Relaxed structures: LiGeSi

Films of LiGeSi with (11-20) faces were cut to different thicknesses. Each has the bulk's composition, and bare surfaces. The in-plane lattice was held at the bulk's, and all atoms relaxed.

LiGeSi (R3m), relaxed in PBE:
{"group": "R3m", "cell": {"a": 3.871, "c": 13.323}, "sites": [["Ge", "3a", 0, 0, 0.7971], ["Li", "3a", 0, 0, 0], ["Si", "3a", 0, 0, 0.203]]}

The (11-20) surface of LiGeSi (R3m), 5.8 Å film, relaxed in PBE:
9
Lattice="6.3004 -0.0036 0 -1.5419 4.7261 0 0 0 16.8711" pbc="T T F"
Ge 0.493 3.978 6.129
Li 2.463 2.139 6.45
Si 4.039 0.14 7.243
Li 0.218 0.576 8.436
Ge 4.364 2.38 8.436
Si 0.461 3.421 8.436
Si 4.039 0.14 9.628
Li 2.463 2.139 10.421
Ge 0.493 3.978 10.742

The (11-20) surface of LiGeSi (R3m), 7.7 Å film, relaxed in PBE:
12
Lattice="6.3004 -0.0036 0 -1.5419 4.7261 0 0 0 18.8066" pbc="T T F"
Li 2.589 1.549 6.147
Ge 0.762 3.642 6.636
Li 0.432 0.9 7.851
Si 2.637 4.61 7.871
Ge 4.059 2.517 8.077
Si -0.125 3.315 8.823
Si 3.797 0.95 9.984
Ge 1.679 0.156 10.73
Si 0.257 2.248 10.936
Li 2.811 3.261 10.956
Ge 4.683 1.278 12.17
Li 4.969 3.91 12.66

The (11-20) surface of LiGeSi (R3m), 9.7 Å film, relaxed in PBE:
15
Lattice="6.3004 -0.0036 0 -1.5419 4.7261 0 0 0 20.7422" pbc="T T F"
Ge 0.53 4.129 6.246
Li 2.333 2.075 6.696
Si 2.521 4.713 7.387
Ge 4.36 2.203 8.441
Si 0.414 2.982 8.401
Li 0.196 0.311 8.479
Si 4.356 0.525 10.371
Li 2.283 2.379 10.371
Ge 0.498 4.416 10.371
Li 0.196 0.311 12.263
Ge 4.36 2.203 12.301
Si 0.414 2.982 12.341
Si 2.521 4.713 13.355
Li 2.333 2.075 14.046
Ge 0.53 4.129 14.496

The (11-20) surface of LiGeSi (R3m), 11.6 Å film, relaxed in PBE:
18
Lattice="6.3004 -0.0036 0 -1.5419 4.7261 0 0 0 22.6777" pbc="T T F"
Ge 0.614 4.145 6.477
Li 2.29 2.076 6.747
Si 4.165 0.005 7.614
Ge 4.312 2.308 8.423
Li 0.313 0.329 8.512
Si 0.361 2.925 8.54
Si 4.257 0.449 10.208
Li 2.251 2.329 10.484
Ge 0.471 4.323 10.538
Ge 4.392 1.958 12.139
Li 4.63 4.69 12.194
Si 0.336 2.814 12.47
Si 4.282 0.561 14.138
Li 2.693 2.69 14.166
Ge 0.391 4.673 14.255
Si 0.244 2.37 15.064
Li 4.669 4.437 15.931
Ge 4.535 1.78 16.201
